Relaxed structures: SrLaTeSe

One point defect at a time was put into SrLaTeSe: Se vacancy; Te vacancy; Se-on-Te antisite. The perfect cell has 28 atoms. Its lattice was held, and the atoms relaxed.

SrLaTeSe (R3m), relaxed in PBEsol:
{"group": "R3m", "cell": {"a": 4.402, "c": 22.145}, "sites": [["La", "3a", 0, 0, 0.4875], ["Se", "3a", 0, 0, 0.7448], ["Sr", "3a", 0, 0, 0], ["Te", "3a", 0, 0, 0.2421]]}

SrLaTeSe (R3m), relaxed in r2SCAN+D3(BJ)-ATM:
{"group": "R3m", "cell": {"a": 4.449, "c": 22.349}, "sites": [["La", "3a", 0, 0, 0.4877], ["Se", "3a", 0, 0, 0.7444], ["Sr", "3a", 0, 0, 0.9999], ["Te", "3a", 0, 0, 0.2424]]}

A neutral Se vacancy in SrLaTeSe (R3m), 28-atom cell, relaxed in r2SCAN:
{"group": "R3", "cell": {"a": 11.829, "c": 22.459}, "sites": [["La", "3a", 0, 0, 0.2264], ["La", "9b", 0.0469, 0.8064, 0.8932], ["La", "9b", 0.1422, 0.4279, 0.2267], ["Se", "9b", 0.0466, 0.8092, 0.6366], ["Se", "9b", 0.1434, 0.4288, 0.9694], ["Sr", "3a", 0, 0, 0.714], ["Sr", "9b", 0.0481, 0.8099, 0.3814], ["Sr", "9b", 0.1428, 0.4284, 0.7144], ["Te", "3a", 0, 0, 0.4724], ["Te", "9b", 0.0475, 0.8093, 0.1388], ["Te", "9b", 0.1426, 0.4296, 0.472]]}

A neutral Se vacancy in SrLaTeSe (R3m), 28-atom cell, relaxed in PBEsol:
{"group": "R3", "cell": {"a": 11.646, "c": 22.145}, "sites": [["La", "3a", 0, 0, 0.2267], ["La", "9b", 0.0469, 0.8055, 0.8931], ["La", "9b", 0.1424, 0.428, 0.2268], ["Se", "9b", 0.047, 0.8093, 0.6364], ["Se", "9b", 0.1432, 0.4282, 0.9691], ["Sr", "3a", 0, 0, 0.7138], ["Sr", "9b", 0.0483, 0.8102, 0.3812], ["Sr", "9b", 0.1429, 0.4286, 0.7145], ["Te", "3a", 0, 0, 0.4725], ["Te", "9b", 0.0474, 0.8093, 0.139], ["Te", "9b", 0.1425, 0.4298, 0.4721]]}

A neutral Se vacancy in SrLaTeSe (R3m), 28-atom cell, relaxed in r2SCAN+D3(BJ)-ATM:
{"group": "R3", "cell": {"a": 11.772, "c": 22.349}, "sites": [["La", "3a", 0, 0, 0.9407], ["La", "9b", 0.0466, 0.8072, 0.6076], ["La", "9b", 0.1418, 0.4276, 0.941], ["Se", "9b", 0.0467, 0.8093, 0.3509], ["Se", "9b", 0.1435, 0.4287, 0.6839], ["Sr", "3a", 0, 0, 0.4284], ["Sr", "9b", 0.0482, 0.8099, 0.0956], ["Sr", "9b", 0.1433, 0.4292, 0.4285], ["Te", "3a", 0, 0, 0.1867], ["Te", "9b", 0.0472, 0.809, 0.8531], ["Te", "9b", 0.1423, 0.4294, 0.1859]]}

A neutral Te vacancy in SrLaTeSe (R3m), 28-atom cell, relaxed in r2SCAN:
{"group": "R3", "cell": {"a": 11.829, "c": 22.459}, "sites": [["La", "3a", 0, 0, 0.513], ["La", "9b", 0.0501, 0.8115, 0.1785], ["La", "9b", 0.1474, 0.4374, 0.5117], ["Se", "3a", 0, 0, 0.2555], ["Se", "9b", 0.0451, 0.8041, 0.9227], ["Se", "9b", 0.1376, 0.4269, 0.2544], ["Sr", "3a", 0, 0, 0.9992], ["Sr", "9b", 0.0444, 0.8131, 0.6675], ["Sr", "9b", 0.1442, 0.4281, 0.0005], ["Te", "9b", 0.0504, 0.81, 0.4253], ["Te", "9b", 0.1431, 0.4262, 0.7573]]}

A neutral Te vacancy in SrLaTeSe (R3m), 28-atom cell, relaxed in PBEsol:
{"group": "R3", "cell": {"a": 11.646, "c": 22.145}, "sites": [["La", "3a", 0, 0, 0.5129], ["La", "9b", 0.0497, 0.811, 0.1787], ["La", "9b", 0.1443, 0.4336, 0.5121], ["Se", "3a", 0, 0, 0.2551], ["Se", "9b", 0.0446, 0.8052, 0.9222], ["Se", "9b", 0.1379, 0.427, 0.2543], ["Sr", "3a", 0, 0, 0.9998], ["Sr", "9b", 0.0445, 0.8127, 0.6675], ["Sr", "9b", 0.1444, 0.4284, 0.0004], ["Te", "9b", 0.0501, 0.8099, 0.4253], ["Te", "9b", 0.143, 0.4266, 0.7573]]}

A neutral Te vacancy in SrLaTeSe (R3m), 28-atom cell, relaxed in r2SCAN+D3(BJ)-ATM:
{"group": "R3", "cell": {"a": 11.772, "c": 22.349}, "sites": [["La", "3a", 0, 0, 0.513], ["La", "9b", 0.0501, 0.8113, 0.1784], ["La", "9b", 0.1483, 0.4385, 0.5116], ["Se", "3a", 0, 0, 0.2556], ["Se", "9b", 0.0447, 0.8036, 0.923], ["Se", "9b", 0.1373, 0.4268, 0.2544], ["Sr", "3a", 0, 0, 0.9991], ["Sr", "9b", 0.0441, 0.8138, 0.6678], ["Sr", "9b", 0.1442, 0.428, 0.0005], ["Te", "9b", 0.0506, 0.8101, 0.4251], ["Te", "9b", 0.1432, 0.4262, 0.7571]]}

A neutral Se-on-Te antisite in SrLaTeSe (R3m), 28-atom cell, relaxed in r2SCAN:
{"group": "R3", "cell": {"a": 11.829, "c": 22.459}, "sites": [["La", "3a", 0, 0, 0.5124], ["La", "9b", 0.0481, 0.8091, 0.1788], ["La", "9b", 0.154, 0.4434, 0.5104], ["Se", "3a", 0, 0, 0.2555], ["Se", "3a", 0, 0, 0.7567], ["Se", "9b", 0.0454, 0.8045, 0.9231], ["Se", "9b", 0.1396, 0.4286, 0.2542], ["Sr", "3a", 0, 0, 0.9984], ["Sr", "9b", 0.0452, 0.815, 0.6695], ["Sr", "9b", 0.1429, 0.4272, 0.9999], ["Te", "9b", 0.0499, 0.8108, 0.4248], ["Te", "9b", 0.1432, 0.4277, 0.758]]}

A neutral Se-on-Te antisite in SrLaTeSe (R3m), 28-atom cell, relaxed in PBEsol:
{"group": "R3", "cell": {"a": 11.646, "c": 22.145}, "sites": [["La", "3a", 0, 0, 0.5126], ["La", "9b", 0.0484, 0.8094, 0.179], ["La", "9b", 0.1503, 0.439, 0.5104], ["Se", "3a", 0, 0, 0.2551], ["Se", "3a", 0, 0, 0.7588], ["Se", "9b", 0.0448, 0.8057, 0.9226], ["Se", "9b", 0.1395, 0.4285, 0.2542], ["Sr", "3a", 0, 0, 0.9993], ["Sr", "9b", 0.0449, 0.8151, 0.6694], ["Sr", "9b", 0.1431, 0.4273, 0.9997], ["Te", "9b", 0.0494, 0.8106, 0.4246], ["Te", "9b", 0.1434, 0.428, 0.7578]]}

A neutral Se-on-Te antisite in SrLaTeSe (R3m), 28-atom cell, relaxed in r2SCAN+D3(BJ)-ATM:
{"group": "R3", "cell": {"a": 11.772, "c": 22.349}, "sites": [["La", "3a", 0, 0, 0.5123], ["La", "9b", 0.0483, 0.8094, 0.1789], ["La", "9b", 0.1528, 0.442, 0.5104], ["Se", "3a", 0, 0, 0.2556], ["Se", "3a", 0, 0, 0.757], ["Se", "9b", 0.0452, 0.8048, 0.9232], ["Se", "9b", 0.1395, 0.4286, 0.2544], ["Sr", "3a", 0, 0, 0.9988], ["Sr", "9b", 0.045, 0.815, 0.6694], ["Sr", "9b", 0.143, 0.4273, 0.9999], ["Te", "9b", 0.0497, 0.8106, 0.4246], ["Te", "9b", 0.1432, 0.4277, 0.7577]]}
